Relaxed structures: In3GaAs4

In In3GaAs4, a fraction x of the As atoms was replaced by Sb. Every composition used one cell of 8 atoms with 4 of these sites, and the atoms and the lattice relaxed.

In3GaAs4 (Amm2), relaxed in optPBE-vdW (VASP):
{"group": "Amm2", "cell": {"a": 4.33, "b": 10.673, "c": 10.422}, "sites": [["As", "2b", 0.5, 0, 0.3075], ["As", "2b", 0.5, 0, 0.6786], ["As", "4d", 0, 0.1758, 0.0098], ["Ga", "2a", 0, 0, 0.1764], ["In", "2a", 0, 0, 0.8242], ["In", "4e", 0.5, 0.1795, 0.4969]]}

In3GaAs4 (Amm2), relaxed in WC (GPAW):
{"group": "Amm2", "cell": {"a": 4.239, "b": 10.46, "c": 10.226}, "sites": [["As", "2b", 0.5, 0, 0.3083], ["As", "2b", 0.5, 0, 0.6787], ["As", "4d", 0, 0.1762, 0.0093], ["Ga", "2a", 0, 0, 0.1764], ["In", "2a", 0, 0, 0.8243], ["In", "4e", 0.5, 0.1791, 0.4969]]}

In3GaAs4 (Amm2), relaxed in HISS+SOC (our DFT code):
{"group": "Amm2", "cell": {"a": 4.201, "b": 10.398, "c": 10.197}, "sites": [["As", "2b", 0.5, 0, 0.3076], ["As", "2b", 0.5, 0, 0.6789], ["As", "4d", 0, 0.1758, 0.0093], ["Ga", "2a", 0, 0, 0.1755], ["In", "2a", 0, 0, 0.8246], ["In", "4e", 0.5, 0.1787, 0.4973]]}

In3GaAs4 (Amm2), relaxed in LDA (CP2K):
{"group": "Amm2", "cell": {"a": 4.209, "b": 10.381, "c": 10.148}, "sites": [["As", "2b", 0.5, 0, 0.3076], ["As", "2b", 0.5, 0, 0.6782], ["As", "4d", 0, 0.1754, 0.0101], ["Ga", "2a", 0, 0, 0.1768], ["In", "2a", 0, 0, 0.8241], ["In", "4e", 0.5, 0.1795, 0.4965]]}

In3GaSbAs3 (Pm), relaxed in PBEsol (our DFT code):
{"group": "Pm", "cell": {"a": 6.881, "b": 4.328, "c": 7.425, "beta": 92.44}, "sites": [["As", "1a", 0.7604, 0, 0.1244], ["As", "1b", 0.2425, 0.5, 0.3639], ["As", "1b", 0.749, 0.5, 0.6137], ["Ga", "1a", 0.1071, 0, 0.2347], ["In", "1a", 0.8768, 0, 0.7795], ["In", "1b", 0.3844, 0.5, 0.7077], ["In", "1b", 0.6123, 0.5, 0.2686], ["Sb", "1a", 0.2676, 0, 0.9075]]}

In3GaSbAs3 (Pm), relaxed in r2SCAN (VASP):
{"group": "Pm", "cell": {"a": 7.157, "b": 4.328, "c": 7.555, "beta": 92.63}, "sites": [["As", "1a", 0.7873, 0, 0.1476], ["As", "1b", 0.2682, 0.5, 0.3431], ["As", "1b", 0.7228, 0.5, 0.6368], ["Ga", "1a", 0.1334, 0, 0.2184], ["In", "1a", 0.8504, 0, 0.796], ["In", "1b", 0.3624, 0.5, 0.692], ["In", "1b", 0.639, 0.5, 0.2866], ["Sb", "1a", 0.2365, 0, 0.8794]]}

In3GaSbAs3 (Pm), relaxed in HSE06 (our DFT code):
{"group": "Pm", "cell": {"a": 7.347, "b": 4.317, "c": 7.565, "beta": 92.39}, "sites": [["As", "1a", 0.8124, 0, 0.1692], ["As", "1b", 0.2932, 0.5, 0.3236], ["As", "1b", 0.6981, 0.5, 0.659], ["Ga", "1a", 0.1571, 0, 0.2012], ["In", "1a", 0.8276, 0, 0.8129], ["In", "1b", 0.3418, 0.5, 0.6761], ["In", "1b", 0.6628, 0.5, 0.3053], ["Sb", "1a", 0.2071, 0, 0.8526]]}

In3GaSbAs3 (Pm), relaxed in HISS+SOC (our DFT code):
{"group": "Pm", "cell": {"a": 7.312, "b": 4.283, "c": 7.498, "beta": 92.4}, "sites": [["As", "1a", 0.8154, 0, 0.1723], ["As", "1b", 0.296, 0.5, 0.3208], ["As", "1b", 0.6951, 0.5, 0.6621], ["Ga", "1a", 0.1601, 0, 0.1988], ["In", "1a", 0.8247, 0, 0.8154], ["In", "1b", 0.3395, 0.5, 0.6739], ["In", "1b", 0.6657, 0.5, 0.3078], ["Sb", "1a", 0.2035, 0, 0.8489]]}

In3GaSbAs3 (Pm), relaxed in LDA (CP2K):
{"group": "Pm", "cell": {"a": 6.831, "b": 4.299, "c": 7.367, "beta": 92.15}, "sites": [["As", "1a", 0.7608, 0, 0.1242], ["As", "1b", 0.2412, 0.5, 0.3663], ["As", "1b", 0.7507, 0.5, 0.6116], ["Ga", "1a", 0.1072, 0, 0.2357], ["In", "1a", 0.8769, 0, 0.7783], ["In", "1b", 0.3863, 0.5, 0.7092], ["In", "1b", 0.6108, 0.5, 0.2677], ["Sb", "1a", 0.2661, 0, 0.907]]}

In3GaSb2As2 (Amm2), relaxed in optPBE-vdW (VASP):
{"group": "Amm2", "cell": {"a": 4.5, "b": 10.787, "c": 11.071}, "sites": [["As", "4d", 0, 0.1741, 0.0093], ["Ga", "2a", 0, 0, 0.166], ["In", "2a", 0, 0, 0.8343], ["In", "4e", 0.5, 0.1882, 0.4971], ["Sb", "2b", 0.5, 0, 0.3047], ["Sb", "2b", 0.5, 0, 0.6821]]}

In3GaSb2As2 (Amm2), relaxed in WC (GPAW):
{"group": "Amm2", "cell": {"a": 4.394, "b": 10.574, "c": 10.838}, "sites": [["As", "4d", 0, 0.1745, 0.0089], ["Ga", "2a", 0, 0, 0.1663], ["In", "2a", 0, 0, 0.8345], ["In", "4e", 0.5, 0.1879, 0.4971], ["Sb", "2b", 0.5, 0, 0.3055], ["Sb", "2b", 0.5, 0, 0.6817]]}

In3GaSb2As2 (Amm2), relaxed in r2SCAN (VASP):
{"group": "Amm2", "cell": {"a": 4.415, "b": 10.623, "c": 10.88}, "sites": [["As", "4d", 0, 0.1747, 0.0095], ["Ga", "2a", 0, 0, 0.1646], ["In", "2a", 0, 0, 0.8355], ["In", "4e", 0.5, 0.1879, 0.4973], ["Sb", "2b", 0.5, 0, 0.304], ["Sb", "2b", 0.5, 0, 0.6825]]}

In3GaSb2As2 (Amm2), relaxed in HSE06 (our DFT code):
{"group": "Amm2", "cell": {"a": 4.403, "b": 10.629, "c": 10.864}, "sites": [["As", "4d", 0, 0.1742, 0.0088], ["Ga", "2a", 0, 0, 0.1652], ["In", "2a", 0, 0, 0.8346], ["In", "4e", 0.5, 0.188, 0.4977], ["Sb", "2b", 0.5, 0, 0.3053], ["Sb", "2b", 0.5, 0, 0.6818]]}

In3GaSb2As2 (Amm2), relaxed in HISS+SOC (our DFT code):
{"group": "Amm2", "cell": {"a": 4.37, "b": 10.546, "c": 10.787}, "sites": [["As", "4d", 0, 0.1744, 0.0087], ["Ga", "2a", 0, 0, 0.1652], ["In", "2a", 0, 0, 0.8346], ["In", "4e", 0.5, 0.1881, 0.4978], ["Sb", "2b", 0.5, 0, 0.3052], ["Sb", "2b", 0.5, 0, 0.682]]}

In3GaSb2As2 (Amm2), relaxed in LDA (CP2K):
{"group": "Amm2", "cell": {"a": 4.367, "b": 10.487, "c": 10.757}, "sites": [["As", "4d", 0, 0.1739, 0.0095], ["Ga", "2a", 0, 0, 0.1666], ["In", "2a", 0, 0, 0.834], ["In", "4e", 0.5, 0.1882, 0.4969], ["Sb", "2b", 0.5, 0, 0.305], ["Sb", "2b", 0.5, 0, 0.6816]]}

In3GaSb3As (Pm), relaxed in r2SCAN (VASP) (doubtful: this method may have relaxed the cell to another structure than the given one):
{"group": "Pm", "cell": {"a": 7.281, "b": 4.505, "c": 7.756, "beta": 90.04}, "sites": [["As", "1a", 0.7764, 0, 0.8647], ["Ga", "1a", 0.1086, 0, 0.7833], ["In", "1a", 0.873, 0, 0.2021], ["In", "1b", 0.3717, 0.5, 0.2859], ["In", "1b", 0.6304, 0.5, 0.7352], ["Sb", "1a", 0.2468, 0, 0.1078], ["Sb", "1b", 0.2467, 0.5, 0.6422], ["Sb", "1b", 0.7465, 0.5, 0.3787]]}

In3GaSb3As (Pm), relaxed in HSE06 (our DFT code):
{"group": "Pm", "cell": {"a": 7.678, "b": 4.476, "c": 7.795, "beta": 90.15}, "sites": [["As", "1a", 0.8253, 0, 0.823], ["Ga", "1a", 0.156, 0, 0.8166], ["In", "1a", 0.8281, 0, 0.1677], ["In", "1b", 0.3258, 0.5, 0.3223], ["In", "1b", 0.6815, 0.5, 0.6955], ["Sb", "1a", 0.1919, 0, 0.1585], ["Sb", "1b", 0.3006, 0.5, 0.6877], ["Sb", "1b", 0.6908, 0.5, 0.3288]]}

In3GaSb3As (Pm), relaxed in HISS+SOC (our DFT code):
{"group": "Pm", "cell": {"a": 7.618, "b": 4.442, "c": 7.749, "beta": 90.16}, "sites": [["As", "1a", 0.8227, 0, 0.8254], ["Ga", "1a", 0.1535, 0, 0.8147], ["In", "1a", 0.8307, 0, 0.1699], ["In", "1b", 0.3283, 0.5, 0.3199], ["In", "1b", 0.6789, 0.5, 0.6979], ["Sb", "1a", 0.1947, 0, 0.1558], ["Sb", "1b", 0.2976, 0.5, 0.6849], ["Sb", "1b", 0.6936, 0.5, 0.3315]]}

In3GaSb4 (Amm2), relaxed in PBEsol (our DFT code):
{"group": "Amm2", "cell": {"a": 4.548, "b": 11.222, "c": 10.973}, "sites": [["Ga", "2a", 0, 0, 0.1757], ["In", "2a", 0, 0, 0.8253], ["In", "4e", 0.5, 0.1779, 0.497], ["Sb", "2b", 0.5, 0, 0.3083], ["Sb", "2b", 0.5, 0, 0.6794], ["Sb", "4d", 0, 0.1767, 0.0087]]}

In3GaSb4 (Amm2), relaxed in optPBE-vdW (VASP):
{"group": "Amm2", "cell": {"a": 4.655, "b": 11.457, "c": 11.195}, "sites": [["Ga", "2a", 0, 0, 0.1755], ["In", "2a", 0, 0, 0.8251], ["In", "4e", 0.5, 0.1781, 0.4972], ["Sb", "2b", 0.5, 0, 0.3082], ["Sb", "2b", 0.5, 0, 0.6797], ["Sb", "4d", 0, 0.1771, 0.0085]]}

In3GaSb4 (Amm2), relaxed in WC (GPAW):
{"group": "Amm2", "cell": {"a": 4.541, "b": 11.202, "c": 10.956}, "sites": [["Ga", "2a", 0, 0, 0.1757], ["In", "2a", 0, 0, 0.8253], ["In", "4e", 0.5, 0.1779, 0.4971], ["Sb", "2b", 0.5, 0, 0.3086], ["Sb", "2b", 0.5, 0, 0.6795], ["Sb", "4d", 0, 0.177, 0.0084]]}

In3GaSb4 (Amm2), relaxed in r2SCAN (VASP):
{"group": "Amm2", "cell": {"a": 4.57, "b": 11.276, "c": 11.035}, "sites": [["Ga", "2a", 0, 0, 0.175], ["In", "2a", 0, 0, 0.8257], ["In", "4e", 0.5, 0.1775, 0.4972], ["Sb", "2b", 0.5, 0, 0.3076], ["Sb", "2b", 0.5, 0, 0.6801], ["Sb", "4d", 0, 0.1773, 0.0086]]}

In3GaSb4 (Amm2), relaxed in HSE06 (our DFT code):
{"group": "Amm2", "cell": {"a": 4.545, "b": 11.246, "c": 11.057}, "sites": [["Ga", "2a", 0, 0, 0.175], ["In", "2a", 0, 0, 0.8253], ["In", "4e", 0.5, 0.1774, 0.4976], ["Sb", "2b", 0.5, 0, 0.3088], ["Sb", "2b", 0.5, 0, 0.6795], ["Sb", "4d", 0, 0.1765, 0.0081]]}

In3GaSb4 (Amm2), relaxed in HISS+SOC (our DFT code):
{"group": "Amm2", "cell": {"a": 4.512, "b": 11.165, "c": 10.982}, "sites": [["Ga", "2a", 0, 0, 0.175], ["In", "2a", 0, 0, 0.8253], ["In", "4e", 0.5, 0.1774, 0.4977], ["Sb", "2b", 0.5, 0, 0.3088], ["Sb", "2b", 0.5, 0, 0.6796], ["Sb", "4d", 0, 0.1766, 0.008]]}

In3GaSb4 (Amm2), relaxed in LDA (CP2K):
{"group": "Amm2", "cell": {"a": 4.512, "b": 11.119, "c": 10.874}, "sites": [["Ga", "2a", 0, 0, 0.176], ["In", "2a", 0, 0, 0.825], ["In", "4e", 0.5, 0.1781, 0.497], ["Sb", "2b", 0.5, 0, 0.3084], ["Sb", "2b", 0.5, 0, 0.6794], ["Sb", "4d", 0, 0.1768, 0.0087]]}
